Relaxed structures: HfOs

Biaxial strain was applied to HfOs in the (111) plane. Positive strain is tensile. The atoms and the rest of the lattice relaxed, so that the only stress is the imposed one.

HfOs (Pm-3m), -2% biaxial strain in the (111) plane, relaxed in PBE (VASP):
{"group": "R-3m", "cell": {"a": 4.51, "c": 5.743}, "sites": [["Hf", "3a", 0, 0, 0], ["Os", "3b", 0, 0, 0.5]]}

HfOs (Pm-3m), -1% biaxial strain in the (111) plane, relaxed in PBE (VASP):
{"group": "R-3m", "cell": {"a": 4.557, "c": 5.688}, "sites": [["Hf", "3a", 0, 0, 0], ["Os", "3b", 0, 0, 0.5]]}

HfOs (Pm-3m), +1% biaxial strain in the (111) plane, relaxed in PBE (VASP):
{"group": "R-3m", "cell": {"a": 4.649, "c": 5.591}, "sites": [["Hf", "3a", 0, 0, 0], ["Os", "3b", 0, 0, 0.5]]}

HfOs (Pm-3m), +2% biaxial strain in the (111) plane, relaxed in PBE (VASP):
{"group": "R-3m", "cell": {"a": 4.695, "c": 5.55}, "sites": [["Hf", "3a", 0, 0, 0], ["Os", "3b", 0, 0, 0.5]]}

HfOs (Pm-3m), +2% biaxial strain in the (111) plane, other dimensions held, relaxed in PBE (VASP):
{"group": "R-3m", "cell": {"a": 4.695, "c": 5.637}, "sites": [["Hf", "3a", 0, 0, 0], ["Os", "3b", 0, 0, 0.5]]}
